Relaxed structures: PdPt2Sb2

A uniaxial stress strained PdPt2Sb2 along [11-20]. Positive strain is tensile. Indices refer to the conventional cell of the ordered crystal (R-3m). The atoms and the rest of the lattice relaxed, so that the only stress is the imposed one.

PdPt2Sb2 (R-3m), relaxed in PBEsol (VASP):
{"group": "R-3m", "cell": {"a": 4.014, "c": 20.967}, "sites": [["Pd", "3a", 0, 0, 0], ["Pt", "6c", 0, 0, 0.1316], ["Sb", "6c", 0, 0, 0.4072]]}

PdPt2Sb2 (R-3m), relaxed in SG4 (VASP):
{"group": "R-3m", "cell": {"a": 4.009, "c": 20.899}, "sites": [["Pd", "3a", 0, 0, 0], ["Pt", "6c", 0, 0, 0.1318], ["Sb", "6c", 0, 0, 0.4073]]}

PdPt2Sb2 (R-3m), -2% uniaxial strain along [11-20], relaxed in r2SCAN (VASP):
{"group": "C2/m", "cell": {"a": 7.072, "b": 3.947, "c": 7.479, "beta": 107.84}, "sites": [["Pd", "2a", 0, 0, 0], ["Pt", "4i", 0.1291, 0, 0.3926], ["Sb", "4i", 0.0981, 0.5, 0.7775]]}

PdPt2Sb2 (R-3m), -2% uniaxial strain along [11-20], relaxed in PBEsol (VASP):
{"group": "C2/m", "cell": {"a": 7.052, "b": 3.934, "c": 7.373, "beta": 108.11}, "sites": [["Pd", "2a", 0, 0, 0], ["Pt", "4i", 0.1297, 0, 0.3946], ["Sb", "4i", 0.0988, 0.5, 0.7787]]}

PdPt2Sb2 (R-3m), -2% uniaxial strain along [11-20], relaxed in SG4 (VASP):
{"group": "C2/m", "cell": {"a": 7.047, "b": 3.928, "c": 7.35, "beta": 108.17}, "sites": [["Pd", "2a", 0, 0, 0], ["Pt", "4i", 0.1298, 0, 0.3952], ["Sb", "4i", 0.0991, 0.5, 0.7785]]}

PdPt2Sb2 (R-3m), -1% uniaxial strain along [11-20], relaxed in r2SCAN (VASP):
{"group": "C2/m", "cell": {"a": 7.025, "b": 3.987, "c": 7.474, "beta": 107.98}, "sites": [["Pd", "2a", 0, 0, 0], ["Pt", "4i", 0.13, 0, 0.3928], ["Sb", "4i", 0.0953, 0.5, 0.7773]]}

PdPt2Sb2 (R-3m), -1% uniaxial strain along [11-20], relaxed in PBEsol (VASP):
{"group": "C2/m", "cell": {"a": 7.002, "b": 3.974, "c": 7.367, "beta": 108.22}, "sites": [["Pd", "2a", 0, 0, 0], ["Pt", "4i", 0.1307, 0, 0.3948], ["Sb", "4i", 0.0959, 0.5, 0.7785]]}

PdPt2Sb2 (R-3m), -1% uniaxial strain along [11-20], relaxed in SG4 (VASP):
{"group": "C2/m", "cell": {"a": 6.995, "b": 3.968, "c": 7.346, "beta": 108.27}, "sites": [["Pd", "2a", 0, 0, 0], ["Pt", "4i", 0.1308, 0, 0.3954], ["Sb", "4i", 0.096, 0.5, 0.7784]]}

PdPt2Sb2 (R-3m), +1% uniaxial strain along [11-20], relaxed in r2SCAN (VASP):
{"group": "C2/m", "cell": {"a": 6.928, "b": 4.068, "c": 7.464, "beta": 108.29}, "sites": [["Pd", "2a", 0, 0, 0], ["Pt", "4i", 0.132, 0, 0.393], ["Sb", "4i", 0.0892, 0.5, 0.7767]]}

PdPt2Sb2 (R-3m), +1% uniaxial strain along [11-20], relaxed in PBEsol (VASP):
{"group": "C2/m", "cell": {"a": 6.903, "b": 4.055, "c": 7.358, "beta": 108.48}, "sites": [["Pd", "2a", 0, 0, 0], ["Pt", "4i", 0.1326, 0, 0.395], ["Sb", "4i", 0.0895, 0.5, 0.778]]}

PdPt2Sb2 (R-3m), +1% uniaxial strain along [11-20], relaxed in SG4 (VASP):
{"group": "C2/m", "cell": {"a": 6.89, "b": 4.049, "c": 7.337, "beta": 108.49}, "sites": [["Pd", "2a", 0, 0, 0], ["Pt", "4i", 0.1329, 0, 0.3956], ["Sb", "4i", 0.0893, 0.5, 0.7779]]}

PdPt2Sb2 (R-3m), +2% uniaxial strain along [11-20], relaxed in r2SCAN (VASP):
{"group": "C2/m", "cell": {"a": 6.881, "b": 4.108, "c": 7.459, "beta": 108.46}, "sites": [["Pd", "2a", 0, 0, 0], ["Pt", "4i", 0.1329, 0, 0.3931], ["Sb", "4i", 0.086, 0.5, 0.7762]]}

PdPt2Sb2 (R-3m), +2% uniaxial strain along [11-20], relaxed in PBEsol (VASP):
{"group": "C2/m", "cell": {"a": 6.853, "b": 4.095, "c": 7.355, "beta": 108.61}, "sites": [["Pd", "2a", 0, 0, 0], ["Pt", "4i", 0.1336, 0, 0.3951], ["Sb", "4i", 0.0861, 0.5, 0.7776]]}

PdPt2Sb2 (R-3m), +2% uniaxial strain along [11-20], relaxed in SG4 (VASP):
{"group": "C2/m", "cell": {"a": 6.838, "b": 4.089, "c": 7.333, "beta": 108.6}, "sites": [["Pd", "2a", 0, 0, 0], ["Pt", "4i", 0.134, 0, 0.3957], ["Sb", "4i", 0.0857, 0.5, 0.7775]]}

PdPt2Sb2 (R-3m), +2% uniaxial strain along [11-20], other dimensions held, relaxed in r2SCAN (VASP):
{"group": "C2/m", "cell": {"a": 6.976, "b": 4.108, "c": 7.469, "beta": 108.14}, "sites": [["Pd", "2a", 0, 0, 0], ["Pt", "4i", 0.1324, 0, 0.393], ["Sb", "4i", 0.0874, 0.5, 0.7748]]}

PdPt2Sb2 (R-3m), +2% uniaxial strain along [11-20], other dimensions held, relaxed in PBEsol (VASP):
{"group": "C2/m", "cell": {"a": 6.953, "b": 4.095, "c": 7.362, "beta": 108.35}, "sites": [["Pd", "2a", 0, 0, 0], ["Pt", "4i", 0.133, 0, 0.3951], ["Sb", "4i", 0.0879, 0.5, 0.7761]]}

PdPt2Sb2 (R-3m), +2% uniaxial strain along [11-20], other dimensions held, relaxed in SG4 (VASP):
{"group": "C2/m", "cell": {"a": 6.943, "b": 4.089, "c": 7.341, "beta": 108.38}, "sites": [["Pd", "2a", 0, 0, 0], ["Pt", "4i", 0.1333, 0, 0.3958], ["Sb", "4i", 0.0877, 0.5, 0.776]]}
